Relaxed structures: ScYN2

In ScYN2, every Y atom was replaced by Al or Ga. Each began in the structure of ScYN2, and the atoms and the lattice relaxed within its symmetry.

ScYN2 (R-3m), relaxed in SCAN (VASP):
{"group": "R-3m", "cell": {"a": 3.326, "c": 32.555}, "sites": [["N", "3a", 0, 0, 0], ["N", "3b", 0, 0, 0.5], ["N", "6c", 0, 0, 0.2452], ["Sc", "6c", 0, 0, 0.1275], ["Y", "6c", 0, 0, 0.3775]]}

ScYN2 (R-3m), relaxed in LDA (SIESTA):
{"group": "R-3m", "cell": {"a": 3.279, "c": 32.111}, "sites": [["N", "3a", 0, 0, 0], ["N", "3b", 0, 0, 0.5], ["N", "6c", 0, 0, 0.2448], ["Sc", "6c", 0, 0, 0.1277], ["Y", "6c", 0, 0, 0.3777]]}

ScGaN2 (R-3m), unstable to distortion according to a learned potential, relaxed in SCAN (VASP):
{"group": "R-3m", "cell": {"a": 3.1, "c": 29.988}, "sites": [["Ga", "6c", 0, 0, 0.3737], ["N", "3a", 0, 0, 0], ["N", "3b", 0, 0, 0.5], ["N", "6c", 0, 0, 0.2537], ["Sc", "6c", 0, 0, 0.1227]]}

ScGaN2 (R-3m), unstable to distortion according to a learned potential, relaxed in LDA (SIESTA):
{"group": "R-3m", "cell": {"a": 3.073, "c": 29.661}, "sites": [["Ga", "6c", 0, 0, 0.374], ["N", "3a", 0, 0, 0], ["N", "3b", 0, 0, 0.5], ["N", "6c", 0, 0, 0.253], ["Sc", "6c", 0, 0, 0.123]]}
